Relaxed structures: YHg

One point defect at a time was put into YHg: Hg vacancy; Hg interstitial. The perfect cell has 32 atoms. Its lattice was held, and the atoms relaxed.

A neutral Hg vacancy in YHg (Pm-3m), 32-atom cell, relaxed in r2SCAN (VASP):
{"group": "Fm-3m", "cell": {"a": 14.826}, "sites": [["Hg", "4b", 0, 0, 0.5], ["Hg", "8c", 0.25, 0.25, 0.25], ["Hg", "24d", 0, 0.25, 0.25], ["Hg", "24e", 0, 0, 0.2451], ["Y", "32f", 0.1236, 0.1236, 0.1236], ["Y", "32f", 0.1249, 0.1249, 0.3751]]}

A neutral Hg vacancy in YHg (Pm-3m), 32-atom cell, relaxed in PBEsol (VASP):
{"group": "Fm-3m", "cell": {"a": 14.666}, "sites": [["Hg", "4b", 0, 0, 0.5], ["Hg", "8c", 0.25, 0.25, 0.25], ["Hg", "24d", 0, 0.25, 0.25], ["Hg", "24e", 0, 0, 0.2477], ["Y", "32f", 0.1231, 0.1231, 0.1231], ["Y", "32f", 0.1252, 0.1252, 0.3748]]}

A neutral Hg interstitial in YHg (Pm-3m), 32-atom cell, relaxed in r2SCAN (VASP):
33
Lattice="-7.4128 0 7.4128 0 -7.4128 7.4128 0 7.4128 7.4128" pbc="T T T"
Hg -0.265 -0.208 3.914
Y -2.732 -1.584 5.29
Y -1.845 1.898 5.483
Hg -0.564 -2.765 6.471
Hg -0.016 0.088 7.348
Hg -3.692 -3.729 7.436
Hg -0.082 3.756 7.363
Hg -3.873 0.184 7.459
Y -5.556 -1.929 9.094
Y -1.874 -1.758 9.121
Y -1.804 -5.484 9.191
Y -1.959 1.949 9.17
Y -1.845 5.636 9.222
Y -5.587 1.271 9.848
Hg -3.873 3.66 10.935
Hg -3.699 -3.692 10.997
Hg -0.078 -3.624 11.022
Hg -0.016 3.771 11.031
Hg -0.146 0.069 11.05
Hg -3.383 -0.065 11.185
Y -5.458 -1.679 12.798
Y -5.529 -5.539 12.872
Y -1.874 1.998 12.877
Y -5.861 5.629 12.903
Y -1.9 -1.893 13.013
Y -5.556 2.025 13.048
Hg -0.078 0.098 14.743
Hg -3.718 -3.649 14.768
Hg -3.699 0.123 14.811
Hg -6.557 -4.331 15.451
Y -5.754 1.932 16.6
Y -5.529 -1.753 16.659
Hg -3.819 0.333 18.199

A neutral Hg interstitial in YHg (Pm-3m), 32-atom cell, relaxed in PBEsol (VASP):
33
Lattice="-7.333 0 7.333 0 -7.333 7.333 0 7.333 7.333" pbc="T T T"
Hg -0.299 -0.263 3.93
Y -2.735 -1.604 5.27
Y -1.847 1.87 5.407
Hg -0.537 -2.755 6.422
Hg -0.028 0.092 7.245
Hg -0.094 3.707 7.293
Hg -3.666 -3.716 7.382
Hg -3.868 0.22 7.378
Y -5.511 -1.902 8.983
Y -1.865 -1.737 9.005
Y -1.738 -5.409 9.075
Y -1.936 1.921 9.078
Y -1.847 5.592 9.129
Y -5.563 1.193 9.806
Hg -3.647 -3.656 10.848
Hg -3.868 3.622 10.779
Hg -0.062 -3.568 10.899
Hg -0.151 0.067 10.933
Hg -0.028 3.755 10.908
Hg -3.321 -0.063 11.063
Y -5.492 -5.458 12.699
Y -5.361 -1.668 12.668
Y -1.865 1.994 12.737
Y -5.78 5.581 12.751
Y -1.845 -1.874 12.874
Y -5.511 2.017 12.901
Hg -3.65 -3.611 14.611
Hg -0.062 0.101 14.568
Hg -3.647 0.151 14.656
Hg -6.409 -4.307 15.307
Y -5.69 1.911 16.422
Y -5.492 -1.7 16.457
Hg -3.743 0.331 18.002
